Relaxed structures: LaYAgCu

Films of LaYAgCu with (110) faces were cut to different thicknesses. Each has the bulk's composition, and bare surfaces. The in-plane lattice was held at the bulk's, and all atoms relaxed.

LaYAgCu (F-43m), relaxed in r2SCAN+SOC:
{"group": "F-43m", "cell": {"a": 7.301}, "sites": [["Ag", "4d", 0.25, 0.25, 0.75], ["Cu", "4c", 0.25, 0.25, 0.25], ["La", "4a", 0, 0, 0], ["Y", "4b", 0, 0, 0.5]]}

The (110) surface of LaYAgCu (F-43m), 5.1 Å film, relaxed in r2SCAN:
8
Lattice="7.3022 0 0 0 5.1635 0 0 0 15.5471" pbc="T T F"
La 3.653 2.582 6.165
Ag 1.559 0 6.721
Y 7.285 2.582 6.766
Cu 5.759 0 7.009
Cu 2.108 2.582 8.538
Y 3.634 0 8.781
Ag 5.21 2.582 8.826
La 0.002 0 9.382

The (110) surface of LaYAgCu (F-43m), 5.1 Å film, relaxed in PBEsol:
8
Lattice="7.2043 0 0 0 5.0942 0 0 0 15.5471" pbc="T T F"
La 3.608 2.547 6.186
Y 7.184 2.547 6.726
Ag 1.551 0 6.761
Cu 5.668 0 7.025
Cu 2.066 2.547 8.522
Y 3.582 0 8.821
Ag 5.153 2.547 8.786
La 0.005 0 9.361

The (110) surface of LaYAgCu (F-43m), 5.1 Å film, relaxed in r2SCAN+SOC:
8
Lattice="7.3011 0 0 0 5.1626 0 0 0 15.5471" pbc="T T F"
La 3.651 2.581 6.167
Ag 1.56 0 6.723
Y 7.284 2.581 6.764
Cu 5.758 0 7.008
Cu 2.107 2.581 8.539
Y 3.633 0 8.783
Ag 5.21 2.581 8.824
La 0.001 0 9.38

The (110) surface of LaYAgCu (F-43m), 7.6 Å film, relaxed in r2SCAN:
12
Lattice="7.3022 0 0 0 5.1635 0 0 0 18.0942" pbc="T T F"
La 3.694 2.582 6.355
Ag 1.763 0 6.596
Y 0.018 2.582 6.632
Cu 5.531 0 6.803
Y 3.6 0 9.047
La 7.257 0 9.047
Cu 2.071 2.582 9.047
Ag 5.222 2.582 9.047
Cu 5.531 0 11.292
Ag 1.763 0 11.498
Y 0.018 2.582 11.462
La 3.694 2.582 11.739

The (110) surface of LaYAgCu (F-43m), 7.6 Å film, relaxed in PBEsol:
12
Lattice="7.2043 0 0 0 5.0942 0 0 0 18.0942" pbc="T T F"
La 3.645 2.547 6.373
Ag 1.753 0 6.627
Y 0.015 2.547 6.664
Cu 5.439 0 6.831
Y 3.555 0 9.047
La 7.17 0 9.047
Cu 2.048 2.547 9.047
Ag 5.149 2.547 9.047
Cu 5.439 0 11.263
Y 0.015 2.547 11.431
Ag 1.753 0 11.467
La 3.645 2.547 11.722

The (110) surface of LaYAgCu (F-43m), 7.6 Å film, relaxed in r2SCAN+SOC:
12
Lattice="7.3011 0 0 0 5.1626 0 0 0 18.0942" pbc="T T F"
La 3.693 2.581 6.356
Ag 1.763 0 6.599
Y 0.018 2.581 6.63
Cu 5.53 0 6.801
Y 3.6 0 9.047
La 7.255 0 9.047
Cu 2.069 2.581 9.047
Ag 5.223 2.581 9.047
Cu 5.53 0 11.293
Ag 1.763 0 11.495
Y 0.018 2.581 11.464
La 3.693 2.581 11.739

The (110) surface of LaYAgCu (F-43m), 10.2 Å film, relaxed in r2SCAN:
16
Lattice="7.3022 0 0 0 5.1635 0 0 0 20.6413" pbc="T T F"
La 3.667 2.582 6.16
Y 0.024 2.582 6.563
Ag 1.679 0 6.656
Cu 5.623 0 6.865
Cu 2.059 2.582 8.6
Ag 5.295 2.582 8.73
Y 3.597 0 8.941
La 7.266 0 9.241
La 3.615 2.582 11.4
Y 7.248 2.582 11.701
Ag 1.643 0 11.911
Cu 5.71 0 12.042
Cu 1.972 2.582 13.776
Ag 5.33 2.582 13.985
Y 3.675 0 14.078
La 0.016 0 14.482

The (110) surface of LaYAgCu (F-43m), 10.2 Å film, relaxed in PBEsol:
16
Lattice="7.2043 0 0 0 5.0942 0 0 0 20.6413" pbc="T T F"
La 3.619 2.547 6.219
Y 0.016 2.547 6.577
Ag 1.678 0 6.728
Cu 5.525 0 6.918
Cu 2 2.547 8.634
Ag 5.246 2.547 8.746
Y 3.556 0 9.004
La 7.176 0 9.257
La 3.574 2.547 11.384
Y 7.159 2.547 11.637
Ag 1.644 0 11.895
Cu 5.602 0 12.008
Cu 1.923 2.547 13.723
Ag 5.28 2.547 13.913
Y 3.618 0 14.064
La 0.017 0 14.422

The (110) surface of LaYAgCu (F-43m), 10.2 Å film, relaxed in r2SCAN+SOC:
16
Lattice="7.3011 0 0 0 5.1626 0 0 0 20.6413" pbc="T T F"
La 3.666 2.581 6.159
Y 0.024 2.581 6.564
Ag 1.678 0 6.658
Cu 5.623 0 6.865
Cu 2.06 2.581 8.599
Ag 5.293 2.581 8.728
Y 3.596 0 8.94
La 7.265 0 9.241
La 3.614 2.581 11.4
Y 7.247 2.581 11.702
Ag 1.642 0 11.913
Cu 5.71 0 12.043
Cu 1.972 2.581 13.776
Ag 5.329 2.581 13.983
Y 3.674 0 14.078
La 0.016 0 14.483

The (110) surface of LaYAgCu (F-43m), 12.7 Å film, relaxed in r2SCAN:
20
Lattice="7.3022 0 0 0 5.1635 0 0 0 23.1884" pbc="T T F"
La 3.69 2.582 6.193
Ag 1.707 0 6.62
Y 0.02 2.582 6.575
Cu 5.6 0 6.805
Cu 2.062 2.582 8.699
Ag 5.267 2.582 8.834
Y 3.607 0 8.948
La 7.247 0 9.169
Ag 1.903 0 11.594
Cu 5.406 0 11.594
La 3.676 2.582 11.594
Y 7.288 2.582 11.594
La 7.247 0 14.019
Y 3.607 0 14.24
Ag 5.267 2.582 14.355
Cu 2.062 2.582 14.489
Cu 5.6 0 16.383
Ag 1.707 0 16.568
Y 0.02 2.582 16.613
La 3.69 2.582 16.996

The (110) surface of LaYAgCu (F-43m), 12.7 Å film, relaxed in PBEsol:
20
Lattice="7.2043 0 0 0 5.0942 0 0 0 23.1884" pbc="T T F"
La 3.635 2.547 6.255
Y 0.011 2.547 6.611
Ag 1.686 0 6.701
Cu 5.52 0 6.874
Cu 2.02 2.547 8.732
Ag 5.214 2.547 8.859
Y 3.57 0 8.997
La 7.163 0 9.218
Ag 1.897 0 11.594
Cu 5.301 0 11.594
La 3.628 2.547 11.594
Y 7.18 2.547 11.594
La 7.163 0 13.971
Y 3.57 0 14.191
Ag 5.214 2.547 14.33
Cu 2.02 2.547 14.456
Cu 5.52 0 16.314
Ag 1.686 0 16.488
Y 0.011 2.547 16.577
La 3.635 2.547 16.933

The (110) surface of LaYAgCu (F-43m), 12.7 Å film, relaxed in r2SCAN+SOC:
20
Lattice="7.3011 0 0 0 5.1626 0 0 0 23.1884" pbc="T T F"
La 3.688 2.581 6.195
Ag 1.707 0 6.623
Y 0.02 2.581 6.575
Cu 5.599 0 6.805
Cu 2.06 2.581 8.7
Ag 5.268 2.581 8.834
Y 3.607 0 8.949
La 7.247 0 9.169
Ag 1.902 0 11.594
Cu 5.404 0 11.594
La 3.675 2.581 11.594
Y 7.287 2.581 11.594
La 7.247 0 14.019
Y 3.607 0 14.239
Ag 5.268 2.581 14.354
Cu 2.06 2.581 14.489
Cu 5.599 0 16.383
Ag 1.707 0 16.566
Y 0.02 2.581 16.614
La 3.688 2.581 16.994
